Relaxed structures: FeSO4F

In FeSO4F, one Fe atom in 4 was replaced by Ni, Cd or Sn. All runs used one cell of 28 atoms, in which the atoms and the lattice relaxed.

FeSO4F (C2/c), spin-polarized, not the ground state, relaxed in HSE06:
{"group": "C2/c", "cell": {"a": 7.299, "b": 7.268, "c": 7.373, "beta": 119.47}, "sites": [["F", "4e", 0, 0.3322, 0.25], ["Fe", "4d", 0.25, 0.25, 0.5], ["O", "8f", 0.09, 0.2448, 0.6546], ["O", "8f", 0.1664, 0.0095, 0.9108], ["S", "4e", 0, 0.1247, 0.75]]}

Ni substituting for Fe in FeSO4F (C2/c), 1 in 4, spin-polarized, not the ground state, relaxed in r2SCAN:
{"group": "P-1", "cell": {"a": 7.138, "b": 7.216, "c": 7.243, "alpha": 88.93, "beta": 89.15, "gamma": 60.87}, "sites": [["F", "2i", 0.0443, 0.243, 0.3791], ["F", "2i", 0.4606, 0.7428, 0.1256], ["Fe", "1g", 0, 0.5, 0.5], ["Fe", "2i", 0.2508, 0.9932, 0.2486], ["Ni", "1e", 0.5, 0.5, 0], ["O", "2i", 0.0304, 0.9089, 0.2112], ["O", "2i", 0.099, 0.3387, 0.7323], ["O", "2i", 0.1745, 0.1548, 0.0155], ["O", "2i", 0.1898, 0.5718, 0.0488], ["O", "2i", 0.3031, 0.4273, 0.4382], ["O", "2i", 0.3312, 0.8352, 0.4919], ["O", "2i", 0.4015, 0.6605, 0.7766], ["O", "2i", 0.4711, 0.0863, 0.2845], ["S", "2i", 0.0069, 0.2557, 0.874], ["S", "2i", 0.4955, 0.7456, 0.6362]]}

Ni substituting for Fe in FeSO4F (C2/c), 1 in 4, spin-polarized, not the ground state, relaxed in PBEsol:
{"group": "P-1", "cell": {"a": 7.188, "b": 7.238, "c": 7.25, "alpha": 89.31, "beta": 89.37, "gamma": 60.72}, "sites": [["F", "2i", 0.0464, 0.2434, 0.3759], ["F", "2i", 0.4579, 0.7426, 0.1241], ["Fe", "1g", 0, 0.5, 0.5], ["Fe", "2i", 0.2536, 0.9934, 0.2478], ["Ni", "1e", 0.5, 0.5, 0], ["O", "2i", 0.0346, 0.9097, 0.2125], ["O", "2i", 0.0946, 0.3381, 0.7315], ["O", "2i", 0.1739, 0.1526, 0.014], ["O", "2i", 0.1917, 0.5718, 0.0459], ["O", "2i", 0.3, 0.426, 0.4413], ["O", "2i", 0.3341, 0.8379, 0.4893], ["O", "2i", 0.4046, 0.6596, 0.7734], ["O", "2i", 0.469, 0.0859, 0.282], ["S", "2i", 0.0037, 0.2548, 0.8738], ["S", "2i", 0.4973, 0.7457, 0.6353]]}

Ni substituting for Fe in FeSO4F (C2/c), 1 in 4, spin-polarized, not the ground state, relaxed in r2SCAN+rVV10:
{"group": "P-1", "cell": {"a": 7.009, "b": 7.158, "c": 7.239, "alpha": 88.85, "beta": 89.1, "gamma": 61.13}, "sites": [["F", "2i", 0.0419, 0.2429, 0.3794], ["F", "2i", 0.4627, 0.7421, 0.1258], ["Fe", "1g", 0, 0.5, 0.5], ["Fe", "2i", 0.251, 0.9929, 0.249], ["Ni", "1e", 0.5, 0.5, 0], ["O", "2i", 0.0243, 0.9128, 0.2062], ["O", "2i", 0.1075, 0.3363, 0.7306], ["O", "2i", 0.1821, 0.1579, 0.0176], ["O", "2i", 0.1872, 0.5689, 0.0512], ["O", "2i", 0.3057, 0.4297, 0.4353], ["O", "2i", 0.3238, 0.832, 0.4903], ["O", "2i", 0.3931, 0.6633, 0.779], ["O", "2i", 0.4774, 0.0819, 0.2895], ["S", "2i", 0.0131, 0.2557, 0.8747], ["S", "2i", 0.4893, 0.746, 0.6359]]}

Cd substituting for Fe in FeSO4F (C2/c), 1 in 4, spin-polarized, not the ground state, relaxed in r2SCAN:
{"group": "P-1", "cell": {"a": 7.199, "b": 7.44, "c": 7.5, "alpha": 118.74, "beta": 91.14, "gamma": 91.65}, "sites": [["Cd", "1c", 0, 0.5, 0], ["F", "2i", 0.156, 0.4712, 0.2388], ["F", "2i", 0.3446, 0.0374, 0.3069], ["Fe", "1f", 0.5, 0, 0.5], ["Fe", "2i", 0.2435, 0.253, 0.2609], ["O", "2i", 0.0254, 0.8429, 0.7663], ["O", "2i", 0.0458, 0.1727, 0.7772], ["O", "2i", 0.2251, 0.4072, 0.5575], ["O", "2i", 0.2732, 0.0859, 0.9676], ["O", "2i", 0.2748, 0.9207, 0.6055], ["O", "2i", 0.2842, 0.5669, 0.9169], ["O", "2i", 0.4791, 0.2963, 0.6946], ["O", "2i", 0.4965, 0.6318, 0.7118], ["S", "2i", 0.1508, 0.0093, 0.779], ["S", "2i", 0.3733, 0.4762, 0.7225]]}

Cd substituting for Fe in FeSO4F (C2/c), 1 in 4, spin-polarized, not the ground state, relaxed in PBEsol:
{"group": "P-1", "cell": {"a": 7.165, "b": 7.498, "c": 7.518, "alpha": 118.27, "beta": 91.37, "gamma": 91.39}, "sites": [["Cd", "1c", 0, 0.5, 0], ["F", "2i", 0.1526, 0.4682, 0.2411], ["F", "2i", 0.348, 0.0418, 0.3076], ["Fe", "1f", 0.5, 0, 0.5], ["Fe", "2i", 0.2438, 0.2525, 0.2601], ["O", "2i", 0.0259, 0.8462, 0.7698], ["O", "2i", 0.0368, 0.1764, 0.7834], ["O", "2i", 0.2253, 0.4013, 0.5537], ["O", "2i", 0.2718, 0.9312, 0.6087], ["O", "2i", 0.2735, 0.0913, 0.9712], ["O", "2i", 0.2868, 0.5537, 0.9134], ["O", "2i", 0.4867, 0.2911, 0.6875], ["O", "2i", 0.4961, 0.6282, 0.7108], ["S", "2i", 0.1481, 0.0152, 0.7833], ["S", "2i", 0.3748, 0.4694, 0.7186]]}

Cd substituting for Fe in FeSO4F (C2/c), 1 in 4, spin-polarized, not the ground state, relaxed in r2SCAN+rVV10:
{"group": "P-1", "cell": {"a": 7.18, "b": 7.328, "c": 7.434, "alpha": 119.12, "beta": 90.98, "gamma": 91.64}, "sites": [["Cd", "1c", 0, 0.5, 0], ["F", "2i", 0.1611, 0.4793, 0.2424], ["F", "2i", 0.3421, 0.0348, 0.306], ["Fe", "1f", 0.5, 0, 0.5], ["Fe", "2i", 0.2432, 0.2546, 0.2615], ["O", "2i", 0.0266, 0.8387, 0.7689], ["O", "2i", 0.0484, 0.169, 0.7696], ["O", "2i", 0.22, 0.4104, 0.561], ["O", "2i", 0.2762, 0.9084, 0.5986], ["O", "2i", 0.2768, 0.0867, 0.9654], ["O", "2i", 0.2816, 0.5818, 0.9249], ["O", "2i", 0.4721, 0.2985, 0.7021], ["O", "2i", 0.4951, 0.6349, 0.7102], ["S", "2i", 0.1529, 0.0045, 0.7753], ["S", "2i", 0.3693, 0.4822, 0.7268]]}

Sn substituting for Fe in FeSO4F (C2/c), 1 in 4, spin-polarized, not the ground state, relaxed in r2SCAN:
{"group": "P-1", "cell": {"a": 7.101, "b": 7.376, "c": 7.437, "alpha": 89.18, "beta": 89.31, "gamma": 61.29}, "sites": [["F", "2i", 0.0375, 0.2522, 0.3796], ["F", "2i", 0.4656, 0.7488, 0.1253], ["Fe", "1g", 0, 0.5, 0.5], ["Fe", "2i", 0.2413, 0.0088, 0.2558], ["O", "2i", 0.0333, 0.9058, 0.2058], ["O", "2i", 0.0964, 0.3386, 0.7358], ["O", "2i", 0.173, 0.1587, 0.015], ["O", "2i", 0.1882, 0.5754, 0.05], ["O", "2i", 0.3083, 0.4223, 0.442], ["O", "2i", 0.3286, 0.8381, 0.4868], ["O", "2i", 0.398, 0.667, 0.7668], ["O", "2i", 0.4716, 0.0894, 0.2913], ["S", "2i", 0.0144, 0.2497, 0.8721], ["S", "2i", 0.4913, 0.7503, 0.6263], ["Sn", "1e", 0.5, 0.5, 0]]}

Sn substituting for Fe in FeSO4F (C2/c), 1 in 4, spin-polarized, not the ground state, relaxed in PBEsol:
{"group": "P-1", "cell": {"a": 7.216, "b": 7.41, "c": 7.422, "alpha": 90.12, "beta": 119.04, "gamma": 90.72}, "sites": [["F", "2i", 0.2155, 0.8753, 0.7499], ["F", "2i", 0.2906, 0.6217, 0.2515], ["Fe", "1h", 0.5, 0.5, 0.5], ["Fe", "2i", 0.251, 0.7451, 0.0092], ["O", "2i", 0.0579, 0.2135, 0.0995], ["O", "2i", 0.065, 0.2369, 0.6642], ["O", "2i", 0.1799, 0.5137, 0.8434], ["O", "2i", 0.2349, 0.0477, 0.4256], ["O", "2i", 0.2742, 0.4433, 0.5776], ["O", "2i", 0.32, 0.9869, 0.1527], ["O", "2i", 0.4321, 0.2639, 0.3403], ["O", "2i", 0.4401, 0.2819, 0.9055], ["S", "2i", 0.2475, 0.3724, 0.75], ["S", "2i", 0.2583, 0.1297, 0.2499], ["Sn", "1b", 0, 0, 0.5]]}

Sn substituting for Fe in FeSO4F (C2/c), 1 in 4, spin-polarized, not the ground state, relaxed in r2SCAN+rVV10:
{"group": "P-1", "cell": {"a": 6.965, "b": 7.312, "c": 7.432, "alpha": 90.27, "beta": 90.64, "gamma": 118.42}, "sites": [["F", "2i", 0.2159, 0.749, 0.874], ["F", "2i", 0.2877, 0.2526, 0.6208], ["Fe", "1h", 0.5, 0.5, 0.5], ["Fe", "2i", 0.2496, 0.0086, 0.7442], ["O", "2i", 0.0598, 0.6706, 0.2309], ["O", "2i", 0.0634, 0.0895, 0.2003], ["O", "2i", 0.1541, 0.8344, 0.5153], ["O", "2i", 0.2425, 0.4268, 0.0525], ["O", "2i", 0.2638, 0.5753, 0.4393], ["O", "2i", 0.3439, 0.1615, 0.9831], ["O", "2i", 0.437, 0.9157, 0.2977], ["O", "2i", 0.4412, 0.3354, 0.2663], ["S", "2i", 0.2354, 0.7509, 0.3746], ["S", "2i", 0.2709, 0.249, 0.1272], ["Sn", "1c", 0, 0.5, 0]]}

Sn substituting for Fe in FeSO4F (C2/c), 1 in 4, spin-polarized, not the ground state, relaxed in HSE06:
{"group": "P-1", "cell": {"a": 7.365, "b": 7.371, "c": 7.483, "alpha": 60.64, "beta": 89.49, "gamma": 89.32}, "sites": [["F", "2i", 0.1256, 0.4637, 0.7473], ["F", "2i", 0.3797, 0.0402, 0.2529], ["Fe", "1f", 0.5, 0, 0.5], ["Fe", "2i", 0.2559, 0.2409, 0.0101], ["O", "2i", 0.0078, 0.153, 0.1436], ["O", "2i", 0.0411, 0.1954, 0.5834], ["O", "2i", 0.2268, 0.0526, 0.8897], ["O", "2i", 0.2392, 0.5823, 0.3425], ["O", "2i", 0.2566, 0.9242, 0.6516], ["O", "2i", 0.2709, 0.4529, 0.1054], ["O", "2i", 0.451, 0.3036, 0.4152], ["O", "2i", 0.4945, 0.346, 0.8536], ["S", "2i", 0.131, 0.0023, 0.7494], ["S", "2i", 0.3703, 0.494, 0.2503], ["Sn", "1g", 0, 0.5, 0.5]]}
